Relaxed structures: MoSeTe

Sheets with different numbers of (0001) layers were taken from layered MoSeTe, stacked as in the bulk. Indices refer to the conventional cell of the ordered crystal (P-3m1). Each sheet stands free in vacuum, and its atoms and in-plane lattice relaxed.

A sheet of MoSeTe (P-3m1), 2 layers, relaxed in PBE+D3(BJ) (VASP):
6
Lattice="3.3876 0 0 -1.6938 2.9337 0 0 0 23.2423" pbc="T T F"
Se 1.694 0.978 6.487
Mo 0 1.956 8.112
Te 1.694 0.978 9.989
Te 0 1.956 13.253
Mo 1.694 0.978 15.13
Se 0 1.956 16.755

A sheet of MoSeTe (P-3m1), 4 layers, relaxed in PBE+D3(BJ) (VASP):
12
Lattice="3.3867 0 0 -1.6934 2.933 0 0 0 36.4682" pbc="T T F"
Se 1.693 0.978 6.479
Mo 0 1.955 8.104
Te 1.693 0.978 9.981
Te 0 1.955 13.239
Mo 1.693 0.978 15.113
Se 0 1.955 16.737
Se 1.693 0.978 19.732
Mo 0 1.955 21.355
Te 1.693 0.978 23.229
Te 0 1.955 26.487
Mo 1.693 0.978 28.364
Se 0 1.955 29.989
